Relaxed structures: Mo2W2S7Te

A uniaxial stress strained Mo2W2S7Te along [11-20]. Positive strain is tensile. Indices refer to the conventional cell of the ordered crystal (P3m1). The atoms and the rest of the lattice relaxed, so that the only stress is the imposed one.

Mo2W2S7Te (P3m1), relaxed in HSE06+D3 (VASP):
{"group": "P3m1", "cell": {"a": 3.179, "c": 25.477}, "sites": [["Mo", "1a", 0, 0, 0.3721], ["Mo", "1c", "2/3", "1/3", 0.6137], ["S", "1a", 0, 0, 0.0667], ["S", "1a", 0, 0, 0.188], ["S", "1a", 0, 0, 0.5546], ["S", "1c", "2/3", "1/3", 0.3119], ["S", "1c", "2/3", "1/3", 0.4323], ["S", "1c", "2/3", "1/3", 0.8205], ["S", "1c", "2/3", "1/3", 0.9417], ["Te", "1a", 0, 0, 0.6899], ["W", "1a", 0, 0, 0.8811], ["W", "1c", "2/3", "1/3", 0.1274]]}

Mo2W2S7Te (P3m1), relaxed in rev-vdW-DF2 (Quantum ESPRESSO):
{"group": "P3m1", "cell": {"a": 3.213, "c": 25.254}, "sites": [["Mo", "1a", 0, 0, 0.3711], ["Mo", "1c", "2/3", "1/3", 0.6129], ["S", "1a", 0, 0, 0.0654], ["S", "1a", 0, 0, 0.1892], ["S", "1a", 0, 0, 0.5524], ["S", "1c", "2/3", "1/3", 0.3095], ["S", "1c", "2/3", "1/3", 0.4328], ["S", "1c", "2/3", "1/3", 0.8209], ["S", "1c", "2/3", "1/3", 0.9448], ["Te", "1a", 0, 0, 0.6908], ["W", "1a", 0, 0, 0.8828], ["W", "1c", "2/3", "1/3", 0.1273]]}

Mo2W2S7Te (P3m1), -0.8% uniaxial strain along [11-20], relaxed in HSE06+D3 (VASP):
{"group": "Cm", "cell": {"a": 5.516, "b": 3.154, "c": 25.516, "beta": 90.0}, "sites": [["Mo", "2a", 0.3333, 0, 0.3863], ["Mo", "2a", 0.4998, 0.5, 0.6279], ["S", "2a", 0.0007, 0, 0.4454], ["S", "2a", 0.0008, 0, 0.8119], ["S", "2a", 0.0008, 0, 0.9333], ["S", "2a", 0.3326, 0, 0.5677], ["S", "2a", 0.3327, 0, 0.6881], ["S", "2a", 0.3327, 0, 0.0582], ["S", "2a", 0.3327, 0, 0.1796], ["Te", "2a", 0.0005, 0, 0.3101], ["W", "2a", 0.3336, 0, 0.8726], ["W", "2a", 0.4999, 0.5, 0.1189]]}

Mo2W2S7Te (P3m1), -0.8% uniaxial strain along [11-20], relaxed in rev-vdW-DF2 (Quantum ESPRESSO):
{"group": "Cm", "cell": {"a": 5.575, "b": 3.187, "c": 25.288, "beta": 90.0}, "sites": [["Mo", "2a", 0.3333, 0, 0.3871], ["Mo", "2a", 0.4999, 0.5, 0.6289], ["S", "2a", 0.0007, 0, 0.8107], ["S", "2a", 0.0007, 0, 0.4477], ["S", "2a", 0.0007, 0, 0.9347], ["S", "2a", 0.3327, 0, 0.0551], ["S", "2a", 0.3327, 0, 0.5672], ["S", "2a", 0.3327, 0, 0.1791], ["S", "2a", 0.3327, 0, 0.6905], ["Te", "2a", 0.0006, 0, 0.3091], ["W", "2a", 0.3335, 0, 0.8727], ["W", "2a", 0.4999, 0.5, 0.1171]]}

Mo2W2S7Te (P3m1), -0.8% uniaxial strain along [11-20], relaxed in r2SCAN+D3(BJ) (VASP):
{"group": "Cm", "cell": {"a": 5.568, "b": 3.183, "c": 25.225, "beta": 90.0}, "sites": [["Mo", "2a", 0.3333, 0, 0.387], ["Mo", "2a", 0.4998, 0.5, 0.6288], ["S", "2a", 0.0007, 0, 0.8112], ["S", "2a", 0.0007, 0, 0.9342], ["S", "2a", 0.0007, 0, 0.4471], ["S", "2a", 0.3326, 0, 0.0558], ["S", "2a", 0.3326, 0, 0.1788], ["S", "2a", 0.3327, 0, 0.6899], ["S", "2a", 0.3327, 0, 0.5675], ["Te", "2a", 0.0006, 0, 0.3095], ["W", "2a", 0.3335, 0, 0.8727], ["W", "2a", 0.4998, 0.5, 0.1173]]}

Mo2W2S7Te (P3m1), +0.8% uniaxial strain along [11-20], relaxed in HSE06+D3 (VASP):
{"group": "Cm", "cell": {"a": 5.497, "b": 3.204, "c": 25.459, "beta": 90.0}, "sites": [["Mo", "2a", 0.1666, 0.5, 0.3863], ["Mo", "2a", 0.4996, 0.5, 0.6279], ["S", "2a", 0.0007, 0, 0.4453], ["S", "2a", 0.0009, 0, 0.8121], ["S", "2a", 0.001, 0, 0.9332], ["S", "2a", 0.1658, 0.5, 0.5678], ["S", "2a", 0.1658, 0.5, 0.688], ["S", "2a", 0.166, 0.5, 0.0583], ["S", "2a", 0.166, 0.5, 0.1794], ["Te", "2a", 0.0005, 0, 0.3103], ["W", "2a", 0.1671, 0.5, 0.8726], ["W", "2a", 0.4999, 0.5, 0.1189]]}

Mo2W2S7Te (P3m1), +0.8% uniaxial strain along [11-20], relaxed in rev-vdW-DF2 (Quantum ESPRESSO):
{"group": "Cm", "cell": {"a": 5.555, "b": 3.239, "c": 25.223, "beta": 90.0}, "sites": [["Mo", "2a", 0.1667, 0.5, 0.3871], ["Mo", "2a", 0.4996, 0.5, 0.6289], ["S", "2a", 0.0009, 0, 0.4476], ["S", "2a", 0.0012, 0, 0.8108], ["S", "2a", 0.0012, 0, 0.9345], ["S", "2a", 0.1657, 0.5, 0.0553], ["S", "2a", 0.1657, 0.5, 0.5673], ["S", "2a", 0.1657, 0.5, 0.179], ["S", "2a", 0.1657, 0.5, 0.6904], ["Te", "2a", 0.0007, 0, 0.3093], ["W", "2a", 0.1673, 0.5, 0.8727], ["W", "2a", 0.4996, 0.5, 0.1171]]}

Mo2W2S7Te (P3m1), +0.8% uniaxial strain along [11-20], relaxed in r2SCAN+D3(BJ) (VASP):
{"group": "Cm", "cell": {"a": 5.548, "b": 3.235, "c": 25.163, "beta": 90.0}, "sites": [["Mo", "2a", 0.1667, 0.5, 0.3871], ["Mo", "2a", 0.4996, 0.5, 0.6288], ["S", "2a", 0.0008, 0, 0.447], ["S", "2a", 0.0011, 0, 0.8113], ["S", "2a", 0.0011, 0, 0.9341], ["S", "2a", 0.1657, 0.5, 0.5676], ["S", "2a", 0.1657, 0.5, 0.6898], ["S", "2a", 0.1658, 0.5, 0.0559], ["S", "2a", 0.1658, 0.5, 0.1787], ["Te", "2a", 0.0007, 0, 0.3097], ["W", "2a", 0.1673, 0.5, 0.8727], ["W", "2a", 0.4997, 0.5, 0.1173]]}

Mo2W2S7Te (P3m1), +1.6% uniaxial strain along [11-20], relaxed in HSE06+D3 (VASP):
{"group": "Cm", "cell": {"a": 5.487, "b": 3.23, "c": 25.433, "beta": 90.01}, "sites": [["Mo", "2a", 0.1667, 0.5, 0.3863], ["Mo", "2a", 0.4992, 0.5, 0.6279], ["S", "2a", 0.0015, 0, 0.4453], ["S", "2a", 0.002, 0, 0.8121], ["S", "2a", 0.0021, 0, 0.9331], ["S", "2a", 0.1648, 0.5, 0.5678], ["S", "2a", 0.1649, 0.5, 0.6879], ["S", "2a", 0.1651, 0.5, 0.0584], ["S", "2a", 0.1652, 0.5, 0.1793], ["Te", "2a", 0.0011, 0, 0.3104], ["W", "2a", 0.1677, 0.5, 0.8726], ["W", "2a", 0.4996, 0.5, 0.1189]]}

Mo2W2S7Te (P3m1), +1.6% uniaxial strain along [11-20], relaxed in rev-vdW-DF2 (Quantum ESPRESSO):
{"group": "Cm", "cell": {"a": 5.545, "b": 3.265, "c": 25.186, "beta": 90.0}, "sites": [["Mo", "2a", 0.1668, 0.5, 0.3871], ["Mo", "2a", 0.4992, 0.5, 0.6289], ["S", "2a", 0.0018, 0, 0.4475], ["S", "2a", 0.0024, 0, 0.8108], ["S", "2a", 0.0024, 0, 0.9345], ["S", "2a", 0.1646, 0.5, 0.0553], ["S", "2a", 0.1647, 0.5, 0.179], ["S", "2a", 0.1648, 0.5, 0.5673], ["S", "2a", 0.1648, 0.5, 0.6904], ["Te", "2a", 0.0015, 0, 0.3093], ["W", "2a", 0.1679, 0.5, 0.8727], ["W", "2a", 0.4991, 0.5, 0.1172]]}

Mo2W2S7Te (P3m1), +1.6% uniaxial strain along [11-20], relaxed in r2SCAN+D3(BJ) (VASP):
{"group": "Cm", "cell": {"a": 5.537, "b": 3.26, "c": 25.13, "beta": 90.0}, "sites": [["Mo", "2a", 0.1668, 0.5, 0.3871], ["Mo", "2a", 0.4991, 0.5, 0.6287], ["S", "2a", 0.0017, 0, 0.447], ["S", "2a", 0.0023, 0, 0.8113], ["S", "2a", 0.0023, 0, 0.934], ["S", "2a", 0.1648, 0.5, 0.5676], ["S", "2a", 0.1648, 0.5, 0.6898], ["S", "2a", 0.1648, 0.5, 0.056], ["S", "2a", 0.1648, 0.5, 0.1787], ["Te", "2a", 0.0014, 0, 0.3098], ["W", "2a", 0.1679, 0.5, 0.8727], ["W", "2a", 0.4992, 0.5, 0.1173]]}

Mo2W2S7Te (P3m1), +1.6% uniaxial strain along [11-20], other dimensions held, relaxed in HSE06+D3 (VASP):
{"group": "Cm", "cell": {"a": 5.506, "b": 3.23, "c": 25.468, "beta": 90.0}, "sites": [["Mo", "2a", 0.1666, 0.5, 0.6138], ["Mo", "2a", 0.4998, 0.5, 0.3721], ["S", "2a", 0.0011, 0, 0.555], ["S", "2a", 0.0015, 0, 0.1876], ["S", "2a", 0.0015, 0, 0.067], ["S", "2a", 0.1651, 0.5, 0.9415], ["S", "2a", 0.1651, 0.5, 0.8208], ["S", "2a", 0.1657, 0.5, 0.3122], ["S", "2a", 0.1657, 0.5, 0.432], ["Te", "2a", 0.001, 0, 0.6895], ["W", "2a", 0.1673, 0.5, 0.1273], ["W", "2a", 0.4993, 0.5, 0.8811]]}

Mo2W2S7Te (P3m1), +1.6% uniaxial strain along [11-20], other dimensions held, relaxed in rev-vdW-DF2 (Quantum ESPRESSO):
{"group": "Cm", "cell": {"a": 5.565, "b": 3.265, "c": 25.257, "beta": 90.0}, "sites": [["Mo", "2a", 0.1668, 0.5, 0.6128], ["Mo", "2a", 0.4995, 0.5, 0.3711], ["S", "2a", 0.0014, 0, 0.5527], ["S", "2a", 0.0018, 0, 0.1889], ["S", "2a", 0.0018, 0, 0.0658], ["S", "2a", 0.1651, 0.5, 0.8213], ["S", "2a", 0.1651, 0.5, 0.9445], ["S", "2a", 0.1653, 0.5, 0.3099], ["S", "2a", 0.1653, 0.5, 0.4325], ["Te", "2a", 0.0012, 0, 0.6903], ["W", "2a", 0.1675, 0.5, 0.1273], ["W", "2a", 0.4993, 0.5, 0.8829]]}

Mo2W2S7Te (P3m1), +1.6% uniaxial strain along [11-20], other dimensions held, relaxed in r2SCAN+D3(BJ) (VASP):
{"group": "Cm", "cell": {"a": 5.558, "b": 3.26, "c": 25.195, "beta": 90.0}, "sites": [["Mo", "2a", 0.1668, 0.5, 0.613], ["Mo", "2a", 0.4995, 0.5, 0.3713], ["S", "2a", 0.0013, 0, 0.5533], ["S", "2a", 0.0017, 0, 0.0662], ["S", "2a", 0.0017, 0, 0.1884], ["S", "2a", 0.1651, 0.5, 0.8215], ["S", "2a", 0.1651, 0.5, 0.9438], ["S", "2a", 0.1654, 0.5, 0.3105], ["S", "2a", 0.1654, 0.5, 0.4322], ["Te", "2a", 0.0012, 0, 0.69], ["W", "2a", 0.1675, 0.5, 0.1273], ["W", "2a", 0.4993, 0.5, 0.8826]]}
